Relaxed structures: CdCu11As4S12Se4

A second Cd atom was put on Cu sites at different distances from the first, in Cd-doped Cu3AsS3Se. All runs used one cell of 32 atoms, in which the atoms and the lattice relaxed.

CdCu11As4S12Se4 (Cm), relaxed in r2SCAN:
{"group": "Cm", "cell": {"a": 13.087, "b": 15.284, "c": 7.664, "beta": 125.5}, "sites": [["As", "2a", 0.0037, 0.5, 0.4853], ["As", "2a", 0.4976, 0.5, 0.4783], ["As", "4b", 0.0062, 0.2525, 0.9886], ["Cd", "2a", 0.0006, 0, 0.9932], ["Cu", "2a", 0.0024, 0.5, 0.0001], ["Cu", "4b", 0.2556, 0.3799, 0.4894], ["Cu", "4b", 0.2572, 0.3665, 0.0036], ["Cu", "4b", 0.266, 0.1357, 0.0047], ["Cu", "4b", 0.2668, 0.1216, 0.5068], ["Cu", "4b", 0.4965, 0.2493, 0.4961], ["S", "2a", 0.1308, 0.5, 0.368], ["S", "2a", 0.1435, 0, 0.3977], ["S", "4b", 0.128, 0.2485, 0.8625], ["S", "4b", 0.3653, 0.3628, 0.8534], ["S", "4b", 0.3741, 0.3714, 0.3643], ["S", "4b", 0.3783, 0.1247, 0.3664], ["S", "4b", 0.3825, 0.1257, 0.8713], ["Se", "2a", 0.1363, 0.5, 0.8746], ["Se", "2a", 0.1475, 0, 0.8656], ["Se", "4b", 0.1324, 0.2481, 0.3761]]}

CdCu11As4S12Se4 (Cm), relaxed in PBEsol:
{"group": "Cm", "cell": {"a": 12.996, "b": 15.164, "c": 7.613, "beta": 125.53}, "sites": [["As", "2a", 0.0033, 0.5, 0.4844], ["As", "2a", 0.4968, 0.5, 0.4768], ["As", "4b", 0.0071, 0.2523, 0.9891], ["Cd", "2a", 0.0016, 0, 0.9936], ["Cu", "2a", 0.0019, 0.5, 0.9999], ["Cu", "4b", 0.2558, 0.3801, 0.4905], ["Cu", "4b", 0.2571, 0.3668, 0.0029], ["Cu", "4b", 0.2663, 0.1357, 0.0045], ["Cu", "4b", 0.2667, 0.1218, 0.5078], ["Cu", "4b", 0.4963, 0.2492, 0.4962], ["S", "2a", 0.132, 0.5, 0.3654], ["S", "2a", 0.1451, 0, 0.3978], ["S", "4b", 0.1299, 0.2486, 0.8593], ["S", "4b", 0.3639, 0.3643, 0.8524], ["S", "4b", 0.3725, 0.37, 0.3628], ["S", "4b", 0.376, 0.1265, 0.3647], ["S", "4b", 0.3815, 0.1242, 0.8707], ["Se", "2a", 0.1368, 0.5, 0.8784], ["Se", "2a", 0.1492, 0, 0.8674], ["Se", "4b", 0.1336, 0.2483, 0.3818]]}

CdCu5As2S6Se2 (P1), close pair, relaxed in r2SCAN:
32
Lattice="7.735 0.0107 -0.0059 -3.8456 7.7016 5.3638 -3.867 -7.7472 5.4139" pbc="T T T"
S 3.904 -2.055 1.449
Cu 5.822 -2.061 2.618
Cu 2.014 -1.908 2.622
Cd 2.08 1.887 2.689
Cu -1.884 2.041 2.67
Se 1.956 -3.908 3.947
Se -1.854 -0.024 3.918
S -1.765 -3.89 3.988
S -1.753 3.88 3.978
S 2.025 -0.188 4.132
Se 1.94 4.075 4.1
As -3.725 -3.82 5.265
As -3.677 3.815 5.33
Cu 0.017 -3.808 5.38
Cu -3.779 -0.036 5.411
As 0.101 -0.032 5.426
As 0.217 7.66 5.359
Cu -0.062 3.823 5.495
S 0.229 -5.692 6.638
S -3.91 -5.671 6.705
S -3.769 -1.993 6.664
S 0.112 -1.966 6.721
S -3.762 1.917 6.652
S 0.124 1.924 6.723
S -3.784 5.615 6.812
Cu 2.059 -2.125 7.92
Cu -1.849 -1.889 7.863
Cu -1.832 1.877 7.861
Cu 2.07 2.074 7.906
S -1.952 0 9.15
Se -5.502 -0.031 9.167
Cd 0.078 -0.106 10.639

CdCu5As2S6Se2 (P1), close pair, relaxed in PBEsol:
32
Lattice="7.6832 0.0067 -0.0041 -3.8225 7.6476 5.3224 -3.836 -7.6803 5.3597" pbc="T T T"
S 0.067 -2.052 1.45
S 3.889 -2.033 1.426
Cu 5.795 -2.034 2.59
Cu 2.007 -1.88 2.589
Cu -1.87 2.022 2.647
Cd 2.066 1.872 2.668
S -1.718 -3.851 3.923
Se 1.93 -3.868 3.894
Se -1.868 -0.021 3.881
S -1.716 3.854 3.922
S 2.046 -0.191 4.086
Se 1.912 4.048 4.067
As -3.687 -3.783 5.209
Cu 0.023 -3.774 5.326
As -3.643 3.785 5.283
As 0.2 7.601 5.323
Cu -3.758 -0.031 5.377
As 0.103 -0.026 5.379
Cu -0.064 3.796 5.442
S 0.24 -5.642 6.573
S -3.745 -1.946 6.621
S -3.743 1.876 6.614
S -3.882 -5.638 6.657
S 0.104 -1.976 6.679
S 0.11 1.944 6.694
Cu 2.041 -2.098 7.839
Cu -1.839 -1.867 7.799
Cu -1.832 1.865 7.807
Cu 2.049 2.062 7.833
Se -5.48 -0.023 9.061
S -1.932 0.001 9.075
Cd 0.083 -0.094 10.558

CdCu5As2S6Se2 (P1), middle pair, relaxed in r2SCAN:
32
Lattice="7.7258 -0.0001 -0.018 -3.8602 7.7489 5.3882 -3.86 -7.7481 5.3872" pbc="T T T"
S 3.865 1.882 1.549
S 0.002 1.994 1.556
Cu 5.828 -1.989 2.513
Cu 2.07 -1.797 2.577
Cu 1.932 1.836 2.71
Cu -1.931 2.04 2.719
S -1.922 -3.878 3.801
Se 2.18 -3.9 3.806
Se -1.888 -0.037 3.949
Se 1.974 3.912 3.941
S 2.041 -0.032 4.002
S -1.822 3.906 4.011
As 0.137 0.029 5.321
As -3.726 3.846 5.33
Cd -3.795 -7.738 5.381
As -3.676 -3.867 5.389
Cd 0.068 -3.884 5.373
Cu -3.849 -0.002 5.391
Cu 0.014 3.877 5.383
As 0.188 7.741 5.382
S -3.752 1.946 6.631
S 0.112 1.929 6.622
S -3.793 -1.902 6.679
S 0.069 5.777 6.671
S 0.106 -1.77 6.815
S -3.758 5.645 6.825
Cu -1.817 1.83 7.833
Cu 2.046 2.045 7.825
Cu -1.894 -1.885 7.909
Cu -5.652 -2.077 7.974
Se -5.542 0.026 9.203
S -1.919 0.004 9.179

CdCu5As2S6Se2 (P1), middle pair, relaxed in PBEsol:
32
Lattice="7.678 0.0002 -0.0058 -3.8276 7.6872 5.3309 -3.8281 -7.6879 5.3315" pbc="T T T"
S 0.097 -2.07 1.451
S 3.874 1.866 1.533
S 0.035 1.977 1.537
Cu 5.79 -1.972 2.511
Cu 2.056 -1.781 2.546
Cu 1.952 1.819 2.678
Cu -1.887 2.024 2.681
S -1.905 -3.852 3.763
Se 2.153 -3.866 3.751
Se -1.893 -0.03 3.901
S 2.078 -0.03 3.945
S -1.761 3.874 3.947
Se 1.946 3.873 3.897
As -3.658 -3.835 5.337
Cd 0.07 -3.84 5.323
Cu -3.819 0.002 5.341
As 0.152 0.031 5.264
As -3.687 3.812 5.267
Cu 0.02 3.841 5.338
As 0.181 7.678 5.333
S -3.756 -1.866 6.625
S -3.731 1.902 6.585
S 0.108 1.942 6.582
S 0.083 5.709 6.622
S 0.109 -1.774 6.779
Cu -1.877 -1.872 7.846
Cu -1.81 1.817 7.758
Cu 2.029 2.026 7.755
Cu -5.61 -2.063 7.88
Se -5.514 0.022 9.085
S -1.894 0.008 9.092
Cd -7.597 -0.005 10.657

CdCu5As2S6Se2 (Pm), far pair, relaxed in r2SCAN:
{"group": "Pm", "cell": {"a": 6.581, "b": 7.758, "c": 6.611, "beta": 107.78}, "sites": [["As", "1a", 0.5159, 0, 0.5247], ["As", "1b", 0.0286, 0.5, 0.0059], ["Cd", "1a", 0.0168, 0, 0.9995], ["Cu", "1b", 0.491, 0.5, 0.5073], ["Cu", "2c", 0.0235, 0.2484, 0.502], ["Cu", "2c", 0.5176, 0.275, 0.9954], ["S", "1a", 0.8885, 0, 0.5972], ["S", "1b", 0.3998, 0.5, 0.1469], ["S", "2c", 0.3817, 0.2597, 0.6388], ["S", "2c", 0.8835, 0.2729, 0.1385], ["Se", "1a", 0.4355, 0, 0.1369], ["Se", "1b", 0.877, 0.5, 0.6175]]}

CdCu5As2S6Se2 (Pm), far pair, relaxed in PBEsol:
{"group": "Pm", "cell": {"a": 6.53, "b": 7.69, "c": 6.563, "beta": 107.77}, "sites": [["As", "1a", 0.5154, 0, 0.5258], ["As", "1b", 0.0303, 0.5, 0.0051], ["Cd", "1a", 0.0171, 0, 0.9999], ["Cu", "1b", 0.4908, 0.5, 0.5073], ["Cu", "2c", 0.0222, 0.2478, 0.5004], ["Cu", "2c", 0.5184, 0.2743, 0.9961], ["S", "1a", 0.891, 0, 0.598], ["S", "1b", 0.4053, 0.5, 0.1491], ["S", "2c", 0.3798, 0.2613, 0.6401], ["S", "2c", 0.8819, 0.2706, 0.1395], ["Se", "1a", 0.4361, 0, 0.1349], ["Se", "1b", 0.8752, 0.5, 0.6132]]}
